Computed properties of HfPdSi2 (P4/mmm)

HfPdSi2 was built from TiNiSi2 (Pmc21; itself made from TiSi by substitution) by replacing Ni by Pd, then replacing Ti by Hf.

Structure relaxed by r2SCAN in our DFT code. Relaxed separately: PBEsol (our DFT code) and the machine-learned potential SevenNet-0.

Computing times, on virtual CPUs of a shared Intel Xeon (Granite Rapids) server
Method | k-points | One run
r2SCAN (our DFT code) | 10×9×9 | 44 s on 1 CPU
r2SCAN (VASP) | 10×9×9 | not given
PBEsol (our DFT code) | 10×9×9 | 42 s on 1 CPU
revTPSS (VASP) | 10×9×9 | not given
SevenNet-0 | n/a | under 1 s on 1 CPU
One run is the wall time to compute the 4-atom cell from scratch, at fixed geometry with those k-points, plus any analysis of its bands, orbitals and charges, which differs between methods.

A machine-learned potential finds that this structure, once disturbed, distorts and gains at least 9 meV per atom. The density of states is a broadened average over interpolated bands, and can be 20% or more from the value at the Fermi level itself.

data_HfPdSi2
_symmetry_space_group_name_H-M 'P4/mmm'
_symmetry_Int_Tables_number 123
_cell_length_a 4.084
_cell_length_b 4.084
_cell_length_c 3.687
_cell_angle_alpha 90
_cell_angle_beta 90
_cell_angle_gamma 90
loop_
_atom_site_label
_atom_site_fract_x
_atom_site_fract_y
_atom_site_fract_z
Si1 0 0.5 0
Hf1 0.5 0.5 0.5
Pd1 0 0 0.5

Property | Method and value
Formation energy (eV/atom) | r2SCAN gives −0.458, PBEsol gives −0.583, SevenNet-0 gives −0.580
Volume per atom (Å³) | r2SCAN gives 15.38, PBEsol gives 15.14, SevenNet-0 gives 15.67
Bulk modulus (GPa) | PBEsol gives 159, SevenNet-0 gives 133
Density of states within 0.4 eV of E_F (states/eV per atom) | r2SCAN gives 0.40, PBEsol gives 0.43
Shear modulus (GPa) | PBEsol gives 33, SevenNet-0 gives 39

It has no band gap in r2SCAN.

At 0 K, PBEsol finds no imaginary vibration at the zone centre, though SevenNet-0 finds it unstable, with imaginary vibration in a supercell of 64 atoms (down to 79i cm⁻¹).